Relaxed structures: W4S7Se

Biaxial strain was applied to W4S7Se in the (001) plane. Positive strain is tensile. Indices refer to the conventional cell of the ordered crystal (Pm). On the hexagonal axes of the simpler crystal in which S and Se aren't told apart, (001) is of the type {0001}. The atoms and the rest of the lattice relaxed, so that the only stress is the imposed one.

W4S7Se (Pm), -0.8% biaxial strain in the (001) plane, relaxed in PBE+D3(BJ) (VASP):
{"group": "Pm", "cell": {"a": 5.442, "b": 3.144, "c": 12.269, "beta": 90.02}, "sites": [["S", "1a", 0.1664, 0, 0.6186], ["S", "1a", 0.8324, 0, 0.1229], ["S", "1a", 0.8335, 0, 0.3804], ["S", "1b", 0.333, 0.5, 0.3803], ["S", "1b", 0.3338, 0.5, 0.1231], ["S", "1b", 0.6669, 0.5, 0.8746], ["S", "1b", 0.6672, 0.5, 0.6166], ["Se", "1a", 0.1669, 0, 0.8883], ["W", "1a", 0.1664, 0, 0.2516], ["W", "1a", 0.8313, 0, 0.7459], ["W", "1b", 0.3357, 0.5, 0.7458], ["W", "1b", 0.6667, 0.5, 0.2518]]}

W4S7Se (Pm), -1.6% biaxial strain in the (001) plane, relaxed in PBE+D3(BJ) (VASP):
{"group": "Pm", "cell": {"a": 5.399, "b": 3.118, "c": 12.303, "beta": 90.03}, "sites": [["S", "1a", 0.1665, 0, 0.6181], ["S", "1a", 0.8321, 0, 0.1225], ["S", "1a", 0.8334, 0, 0.3809], ["S", "1b", 0.3329, 0.5, 0.3808], ["S", "1b", 0.3336, 0.5, 0.1228], ["S", "1b", 0.6671, 0.5, 0.8749], ["S", "1b", 0.6673, 0.5, 0.6163], ["Se", "1a", 0.1671, 0, 0.8888], ["W", "1a", 0.1662, 0, 0.2516], ["W", "1a", 0.8317, 0, 0.7459], ["W", "1b", 0.3356, 0.5, 0.7458], ["W", "1b", 0.6665, 0.5, 0.2518]]}

W4S7Se (Pm), -2.4% biaxial strain in the (001) plane, relaxed in PBE+D3(BJ) (VASP):
{"group": "Pm", "cell": {"a": 5.355, "b": 3.093, "c": 12.338, "beta": 90.04}, "sites": [["S", "1a", 0.1666, 0, 0.6176], ["S", "1a", 0.832, 0, 0.1221], ["S", "1a", 0.8333, 0, 0.3813], ["S", "1b", 0.3329, 0.5, 0.3812], ["S", "1b", 0.3335, 0.5, 0.1224], ["S", "1b", 0.6672, 0.5, 0.8753], ["S", "1b", 0.6672, 0.5, 0.6159], ["Se", "1a", 0.1672, 0, 0.8892], ["W", "1a", 0.1661, 0, 0.2516], ["W", "1a", 0.832, 0, 0.7459], ["W", "1b", 0.3355, 0.5, 0.7457], ["W", "1b", 0.6665, 0.5, 0.2518]]}

W4S7Se (Pm), -2.4% biaxial strain in the (001) plane, other dimensions held, relaxed in PBE+D3(BJ) (VASP):
{"group": "Pm", "cell": {"a": 5.355, "b": 3.093, "c": 12.236, "beta": 90.02}, "sites": [["S", "1a", 0.1666, 0, 0.6166], ["S", "1a", 0.8321, 0, 0.1211], ["S", "1a", 0.8333, 0, 0.3822], ["S", "1b", 0.3328, 0.5, 0.3821], ["S", "1b", 0.3337, 0.5, 0.1214], ["S", "1b", 0.667, 0.5, 0.8763], ["S", "1b", 0.6673, 0.5, 0.615], ["Se", "1a", 0.1671, 0, 0.8902], ["W", "1a", 0.1661, 0, 0.2516], ["W", "1a", 0.8319, 0, 0.7459], ["W", "1b", 0.3355, 0.5, 0.7457], ["W", "1b", 0.6665, 0.5, 0.2519]]}
